Computed properties of Zr2NbGe6 (C222)

Zr2NbGe6 was modelled from Ta2NbGe6 (C222; itself made from TaGe2 by substitution) by replacing Ta by Zr.

How was it computed?
PBE: plane-wave DFT (Quantum ESPRESSO), gave the structure
PET-OMat-S: machine-learned potential, relaxed for itself

Computing times, on virtual CPUs of a shared server
Method | k-points | One run
PBE (Quantum ESPRESSO) | 7×7×4 | 2.1 min on 6 CPUs
PET-OMat-S | n/a | under 1 s on 1 CPU
One run is the wall time to compute the 9-atom cell from scratch, at fixed geometry with those k-points, plus any analysis of its bands, orbitals and charges, which differs between methods.

The density of states is a broadened average over interpolated bands, and can be 20% or more from the value at the Fermi level itself.

What does the calculation predict?
Property | Method and value
Formation energy (eV/atom) | PBE gives −0.475, PET-OMat-S gives −0.478
Volume per atom (Å³) | PBE gives 17.64, PET-OMat-S gives 17.71
Bulk modulus (GPa) | PET-OMat-S gives 119
Density of states at E_F (states/eV per atom) | PBE gives 0.32

It has no band gap in PBE, and the states at the Fermi level are mainly Zr d, Ge p and Nb d.

What is known of its stability?
At 0 K, PET-OMat-S finds no imaginary vibration in a supercell of 72 atoms.

Where are the atoms?
The crystal is orthorhombic, C222 (No. 21), with a = 5.103 Å, b = 8.891 Å, c = 7.000 Å. Its sites are Ge 4h (0, 0.166, 1/2), 8l (0.246, 0.081, 0.172); Nb 2c (0, 1/2, 1/2); Zr 4k (1/4, 3/4, 0.166).